Tetragonal Ga2AlBSb4 from first principles

This crystal was modelled from Ga2AlBAs4 (P-42m; itself made from GaAs by substitution) by replacing As by Sb.

Method
r2SCAN: meta-GGA DFT (VASP), gave the structure
HSE06: hybrid DFT (VASP), relaxed for itself
PBEsol: plane-wave DFT (VASP), relaxed for itself

Computing times, on virtual CPUs of a shared AMD EPYC server
Method | k-points | One run
r2SCAN (VASP) | 5×5×5 | not given
PBEsol (VASP) | 5×5×5 | not given
MS2 (GPAW) | 5×5×5 | 8.2 min on 6 CPUs
SCAN+rVV10 (VASP) | 5×5×5 | not given
HSEsol (VASP) | 3×3×3 | not given
HSE06 (VASP) | 3×3×3 | not given
One run is the wall time to compute the 8-atom cell from scratch, at fixed geometry with those k-points, plus any analysis of its bands, orbitals and charges, which differs between methods. Semilocal runs correct the energies, forces and stresses of HSE06 (VASP) for a coarse k-mesh, and a single run's time leaves them out.

Spin-orbit coupling is left out of the properties listed below, though the crystal holds Sb. The thermal expansion is from quasi-harmonic theory to first order, for the perfect crystal. Against 74 measured crystals, r2SCAN's mean coefficient was typically 10% off, and one time in ten 30% or more. PBEsol's was no worse, at 9% and 21%. The phonons were computed in supercells, with k-meshes of their own. The learned potential's expansion is only a rough guide: typically 10% off PBEsol's, and at times a third or more. The HSE06 k-mesh is coarse, which can put its gap about 0.05 eV off.

Structure
Tetragonal, P-42m (No. 111), with a = 5.948 Å, c = 5.911 Å
B 1a (0, 0, 0)
Al 1d (1/2, 1/2, 0)
Ga 2f (0, 1/2, 1/2)
Sb 4n (0.230, 0.230, 0.231)

Stability
At 0 K, r2SCAN finds no imaginary vibration at the zone centre.

Properties
Property | Method and value
Band gap (eV) | r2SCAN gives 0.19, HSE06 gives 0.57, PBEsol gives 0.03
Formation energy (eV/atom) | r2SCAN gives 0.005, HSE06 gives −0.009, PBEsol gives 0.102
Volume per atom (Å³) | r2SCAN gives 26.14, HSE06 gives 25.98, PBEsol gives 25.81
Mean linear thermal expansion coefficient at 300 K (10⁻⁶/K) | r2SCAN gives 5.87, PBEsol gives 5.12